Relaxed structures: LaYNb2O8

Biaxial strain was applied to LaYNb2O8 in the (010) plane. Positive strain is tensile. Indices refer to the conventional cell of the ordered crystal (C2). The atoms and the rest of the lattice relaxed, so that the only stress is the imposed one.

LaYNb2O8 (C2), +1.5% biaxial strain in the (010) plane, relaxed in PBEsol (Quantum ESPRESSO):
{"group": "C2", "cell": {"a": 7.22, "b": 11.028, "c": 5.184, "beta": 130.62}, "sites": [["La", "2a", 0, 0.3702, 0], ["Nb", "2a", 0, 0.897, 0], ["Nb", "2b", 0, 0.104, 0.5], ["O", "4c", 0.141, 0.7892, 0.8944], ["O", "4c", 0.1638, 0.206, 0.4242], ["O", "4c", 0.236, 0.0343, 0.9483], ["O", "4c", 0.2436, 0.9701, 0.4407], ["Y", "2b", 0, 0.6296, 0.5]]}

LaYNb2O8 (C2), +3% biaxial strain in the (010) plane, relaxed in PBEsol (Quantum ESPRESSO):
{"group": "C2", "cell": {"a": 7.327, "b": 10.904, "c": 5.261, "beta": 130.62}, "sites": [["La", "2a", 0, 0.3709, 0], ["Nb", "2a", 0, 0.8957, 0], ["Nb", "2b", 0, 0.1054, 0.5], ["O", "4c", 0.1393, 0.7882, 0.8923], ["O", "4c", 0.162, 0.2072, 0.4228], ["O", "4c", 0.2344, 0.0342, 0.9402], ["O", "4c", 0.2442, 0.9696, 0.4336], ["Y", "2b", 0, 0.6295, 0.5]]}

LaYNb2O8 (C2), +4.5% biaxial strain in the (010) plane, relaxed in PBEsol (Quantum ESPRESSO):
{"group": "C2", "cell": {"a": 7.433, "b": 10.797, "c": 5.337, "beta": 130.62}, "sites": [["La", "2a", 0, 0.3716, 0], ["Nb", "2a", 0, 0.8939, 0], ["Nb", "2b", 0, 0.1075, 0.5], ["O", "4c", 0.1368, 0.7867, 0.8895], ["O", "4c", 0.1594, 0.2088, 0.4198], ["O", "4c", 0.2328, 0.0336, 0.9286], ["O", "4c", 0.2452, 0.9695, 0.4235], ["Y", "2b", 0, 0.6298, 0.5]]}

LaYNb2O8 (C2), +4.5% biaxial strain in the (010) plane, other dimensions held, relaxed in PBEsol (Quantum ESPRESSO):
{"group": "C2", "cell": {"a": 7.433, "b": 11.16, "c": 5.337, "beta": 130.62}, "sites": [["La", "2a", 0, 0.3718, 0], ["Nb", "2a", 0, 0.8932, 0], ["Nb", "2b", 0, 0.1083, 0.5], ["O", "4c", 0.1362, 0.7898, 0.8875], ["O", "4c", 0.1578, 0.2054, 0.4138], ["O", "4c", 0.2362, 0.035, 0.9232], ["O", "4c", 0.2472, 0.9681, 0.4181], ["Y", "2b", 0, 0.63, 0.5]]}
